Relaxed structures: Y2Pd3CuGa4

One point defect at a time was put into Y2Pd3CuGa4: Y vacancy; Pd vacancy (4-fold site); Pd vacancy (5-fold site). The perfect cell has 30 atoms. Its lattice was held, and the atoms relaxed.

Y2Pd3CuGa4 (P-4m2), relaxed in r2SCAN:
{"group": "P-4m2", "cell": {"a": 4.115, "c": 10.65}, "sites": [["Cu", "1b", 0.5, 0.5, 0], ["Ga", "1c", 0.5, 0.5, 0.5], ["Ga", "1d", 0, 0, 0.5], ["Ga", "2g", 0, 0.5, 0.1295], ["Pd", "1a", 0, 0, 0], ["Pd", "2g", 0, 0.5, 0.3607], ["Y", "2g", 0, 0.5, 0.7507]]}

Y2Pd3CuGa4 (P-4m2), relaxed in PBEsol:
{"group": "P-4m2", "cell": {"a": 4.071, "c": 10.664}, "sites": [["Cu", "1b", 0.5, 0.5, 0], ["Ga", "1c", 0.5, 0.5, 0.5], ["Ga", "1d", 0, 0, 0.5], ["Ga", "2g", 0, 0.5, 0.1304], ["Pd", "1a", 0, 0, 0], ["Pd", "2g", 0, 0.5, 0.3597], ["Y", "2g", 0, 0.5, 0.7508]]}

A neutral Y vacancy in Y2Pd3CuGa4 (P-4m2), 30-atom cell, relaxed in r2SCAN:
29
Lattice="4.1151 4.1151 0 -4.1151 8.2302 0 0 0 10.65" pbc="T T T"
Pd 0.078 4.082 0.006
Pd 4.037 4.149 0.006
Cu -2.058 6.173 0.025
Pd 0 8.23 0.023
Ga -1.998 4.069 1.351
Ga -2.118 8.276 1.351
Ga 2.058 4.115 1.505
Y -0.039 6.209 2.628
Y 0.039 10.252 2.628
Pd -2.034 4.095 3.805
Pd -2.081 8.25 3.805
Pd 2.058 4.115 3.947
Ga -0.025 4.173 5.34
Ga -2.058 6.173 5.259
Ga 2.005 6.2 5.33
Ga 0 8.23 5.256
Ga -2.005 10.26 5.33
Ga 0.025 12.287 5.34
Pd 0 2.058 6.734
Pd -0.076 6.255 6.857
Pd 0.076 10.206 6.857
Y 2.058 4.115 7.942
Y -2.039 4.088 8.032
Y -2.076 8.258 8.032
Ga 0 2.058 9.217
Ga -0.02 6.159 9.313
Ga 0.02 10.301 9.313
Cu 2.049 2.093 10.615
Cu 2.066 6.137 10.615

A neutral Y vacancy in Y2Pd3CuGa4 (P-4m2), 30-atom cell, relaxed in PBEsol:
29
Lattice="4.0707 4.0707 0 -4.0707 8.1415 0 0 0 10.6637" pbc="T T T"
Cu -2.035 6.106 0.033
Pd 0 8.141 0.036
Ga -1.97 4.015 1.372
Ga -2.101 8.197 1.372
Ga 2.035 4.071 1.499
Y -0.041 6.144 2.646
Y 0.041 10.139 2.646
Pd -2.008 4.045 3.808
Pd -2.063 8.167 3.808
Pd 2.035 4.071 3.925
Ga -0.016 4.107 5.345
Ga -2.035 6.106 5.267
Ga 2.004 6.125 5.337
Ga 0 8.141 5.267
Ga -2.004 10.158 5.337
Ga 0.016 12.176 5.345
Pd 0 2.035 6.789
Pd -0.063 6.173 6.855
Pd 0.063 10.11 6.855
Y -2.016 4.044 8.034
Y 2.035 4.071 7.962
Y -2.055 8.168 8.034
Ga 0 2.035 9.248
Ga -0.03 6.113 9.296
Ga 0.03 10.17 9.296
Cu 2.041 2.069 10.623
Cu 2.03 6.073 10.623
Pd 0.07 4.062 10.659
Pd 4.001 4.079 10.659

A neutral Pd vacancy (4-fold site) in Y2Pd3CuGa4 (P-4m2), 30-atom cell, relaxed in r2SCAN:
{"group": "C222", "cell": {"a": 5.82, "b": 17.459, "c": 10.65}, "sites": [["Cu", "2b", 0, 0.5, 0], ["Cu", "4g", 0, 0.1814, 0], ["Ga", "2c", 0, 0.5, 0.5], ["Ga", "2d", 0, 0, 0.5], ["Ga", "4h", 0, 0.1542, 0.5], ["Ga", "4h", 0, 0.3466, 0.5], ["Ga", "4k", 0.25, 0.25, 0.1449], ["Ga", "8l", 0.2077, 0.077, 0.9028], ["Pd", "4g", 0, 0.333, 0], ["Pd", "4k", 0.25, 0.25, 0.3825], ["Pd", "8l", 0.2422, 0.0759, 0.6622], ["Y", "4k", 0.25, 0.25, 0.7351], ["Y", "8l", 0.2348, 0.4154, 0.2381]]}

A neutral Pd vacancy (4-fold site) in Y2Pd3CuGa4 (P-4m2), 30-atom cell, relaxed in PBEsol:
{"group": "C222", "cell": {"a": 5.757, "b": 17.271, "c": 10.664}, "sites": [["Cu", "2b", 0, 0.5, 0], ["Cu", "4g", 0, 0.1816, 0], ["Ga", "2c", 0, 0.5, 0.5], ["Ga", "2d", 0, 0, 0.5], ["Ga", "4h", 0, 0.1562, 0.5], ["Ga", "4h", 0, 0.3449, 0.5], ["Ga", "4k", 0.25, 0.25, 0.1429], ["Ga", "8l", 0.2003, 0.0748, 0.9023], ["Pd", "4g", 0, 0.335, 0], ["Pd", "4k", 0.25, 0.25, 0.3773], ["Pd", "8l", 0.2403, 0.0765, 0.6621], ["Y", "4k", 0.25, 0.25, 0.7391], ["Y", "8l", 0.231, 0.4151, 0.2392]]}

A neutral Pd vacancy (5-fold site) in Y2Pd3CuGa4 (P-4m2), 30-atom cell, relaxed in r2SCAN:
29
Lattice="4.1151 4.1151 0 -4.1151 8.2302 0 0 0 10.65" pbc="T T T"
Ga -2.053 4.118 1.369
Ga 2.058 4.115 1.415
Ga -2.062 8.227 1.369
Y 0 2.058 2.631
Y -0.011 6.181 2.652
Y 0.011 10.28 2.652
Pd -2.052 4.107 3.857
Pd 2.058 4.115 3.919
Pd -2.063 8.238 3.857
Ga 0.018 0.173 5.419
Ga 1.886 2.043 5.418
Ga -0.018 3.943 5.419
Ga -2.058 6.173 5.362
Ga 2.229 6.187 5.418
Ga 0 8.23 5.363
Pd 0.086 6.09 6.736
Pd -0.086 10.37 6.736
Y 2.058 4.115 7.991
Y -2.037 8.212 7.97
Y 2.037 8.249 7.97
Ga 0 2.058 9.192
Ga -0.004 6.167 9.221
Ga 0.004 10.293 9.221
Cu 2.053 2.064 10.619
Pd 0.016 4.103 10.623
Pd 4.099 4.127 10.623
Cu -2.058 6.173 10.62
Cu 2.062 6.166 10.619
Pd 0 8.23 10.62

A neutral Pd vacancy (5-fold site) in Y2Pd3CuGa4 (P-4m2), 30-atom cell, relaxed in PBEsol:
29
Lattice="4.0707 4.0707 0 -4.0707 8.1415 0 0 0 10.6637" pbc="T T T"
Ga -2.019 4.067 1.382
Ga 2.035 4.071 1.417
Ga -2.051 8.146 1.382
Y 0 2.035 2.654
Y -0.016 6.117 2.656
Y 0.016 10.166 2.656
Pd -2.017 4.046 3.857
Pd 2.035 4.071 3.905
Pd -2.053 8.166 3.857
Ga 0.009 0.155 5.44
Ga 1.878 2.031 5.443
Ga -0.009 3.915 5.44
Ga -2.035 6.106 5.355
Ga 2.192 6.111 5.443
Ga 0 8.141 5.357
Pd 0.068 6.041 6.776
Pd -0.068 10.242 6.776
Y 2.035 4.071 7.985
Y -2.003 8.113 7.98
Y 2.003 8.17 7.98
Ga 0 2.035 9.103
Ga 0 6.092 9.249
Ga 0 10.191 9.249
Pd -0.02 0.047 10.621
Cu 2.007 2.042 10.619
Pd 0.02 4.024 10.621
Cu 2.064 6.1 10.619
Pd 0 8.141 10.649
Cu -2.035 6.106 10.651
